Magnetic moments of Dy4CrCd (F-43m)

The starting structure is that of Ho4RhCd (F-43m), with Ho replaced by Dy, and Rh replaced by Cr.

VASP relaxed the atoms and the lattice in PBE, with PBE PAW potentials (Cr_pv, Cd, Dy_3), a 520 eV cutoff, Gaussian smearing of 0.1 eV and 4×4×4 k-points along the computed cell's own vectors. The spins are collinear and spin–orbit coupling is left out, so no moment has an orbital part. An atom's moment is the part within a sphere round it, so the atoms' moments needn't add up to the cell's. In a test, such moments on V to Ni lay typically 0.2 to 0.4 μB from measured ordered moments. In a test, a search of spin orders like the one below ended with antiparallel spins for three in four known antiferromagnets, and with parallel ones for seven in eight ferromagnets.

Computing times, on virtual CPUs of a shared server
Method | k-points | Work | Runs | Total CPU time
PBE (VASP) | 4×4×4 | 1 cell of 24 atoms, relaxed | 4 | 5.9 h
A total includes any relaxation, mostly from another method's geometry, and further runs for band edges, spin states, other properties or references, whose cells and meshes can differ.

The 4f electrons of Dy are frozen in the core, as in Dy³⁺, so no computed moment includes theirs. By Hund's rules the free ion has 10 μB, from spin and orbit together, and a crystal's field can lower that. The PBE formation energy is against the pure elements, each relaxed by the same method, and has no fitted corrections. In a test on known compounds, such values lay typically 0.05 eV per atom from measured enthalpies, and over 0.18 in one case of ten.

Net spin moment of the 24-atom cell, without the 4f electrons of Dy: PBE gives 10.74 μB
Formation energy: PBE gives 0.040 eV/atom
Volume: PBE gives 26.74 Å³ per atom

In PBE the state given has parallel spins, and no gap or one of under 0.1 eV. Its spins started with sizes of 3 μB on Cr. The crystal was first relaxed from a start with parallel spins, and two other patterns of signs were then tried at that geometry. The first state is the one given. The nearest other had antiparallel spins that don't cancel, with a net moment of 5.64 μB for this cell, and lay 33 meV per atom of Cr above it. An order that wasn't tried may lie lower. The relaxation kept the symmetry of the atoms and their starting spins. Any distortions of under 0.02 Å were then averaged out.

As the formation energy is positive, the crystal is unstable against its elements in this method.

The crystal is cubic, F-43m (No. 216), with a = 13.693 Å. These and the sites are of the conventional cell, and the computed one has 24 atoms.

Element | Site | Position | Spin moment in PBE, without the 4f electrons of Dy (μB)
Cr | 16e | 0.1041, 0.1041, 0.8959 | 2.91
Cd | 16e | 0.1685, 0.1685, 0.3315 | 0.01
Dy | 24f | 0, 0, 0.3102 | −0.10
Dy | 24g | 0.0618, 1/4, 3/4 | −0.07
Dy | 16e | 0.1068, 0.1068, 0.1068 | −0.04